Tetragonal Sr3FeTeO7 from first principles

This crystal was derived from Sr3FeWO7 (I4mm; itself made from Sr3FeMoO7 by substitution) by replacing W by Te.

How was it computed?
We optimised the atoms and lattice with plane-wave PBE in VASP, keeping the symmetry. For comparison we relaxed it with the machine-learned potential CHGNet 0.3.0.

Computing times, on virtual CPUs of a shared server
Method | k-points | One run
PBE (VASP) | 7×7×7 | 3.3 min on 16 CPUs
CHGNet 0.3.0 | n/a | under 1 s on 1 CPU
One run is the wall time to compute the 12-atom cell from scratch, at fixed geometry with those k-points, plus any analysis of its bands, orbitals and charges, which differs between methods.

A machine-learned potential finds that this structure, once disturbed, distorts and gains at least 21 meV per atom. PBE often misses the gap of magnetic compounds like this one. The spins were started parallel, and another order may lie lower.

Where are the atoms?
The crystal is tetragonal (I4mm). Its primitive cell in fractional coordinates:
a, b, c = 4.02, 4.02, 11.174 Å; α, β, γ = 100.36°, 79.64°, 90°
O 0.8022 0.1978 0.3956
O 0.1994 0.8006 0.6011
O 0.9015 0.5985 0.1969
O 0.4015 0.0985 0.1969
O 0.1049 0.3951 0.7903
O 0.6049 0.8951 0.7903
O 0.0071 0.9929 0.9858
Fe 0.8918 0.1082 0.2164
Sr 0.6919 0.3081 0.6163
Sr 0.3177 0.6823 0.3646
Sr 0.4788 0.5212 0.0424
Te 0.0984 0.9016 0.8033

What is known of its stability?
At 0 K, CHGNet 0.3.0 finds it unstable, with imaginary vibration in a supercell of 48 atoms (down to 133i cm⁻¹).

What does the calculation predict?
Formation energy (eV/atom): PBE gives −2.023
Spin moment per atom (μB): PBE gives 0.38
Volume per atom (Å³): PBE gives 14.55, CHGNet 0.3.0 gives 14.62
Bulk modulus (GPa): CHGNet 0.3.0 gives 90

It has no band gap in PBE, and the states at the Fermi level are mainly Fe d and O p.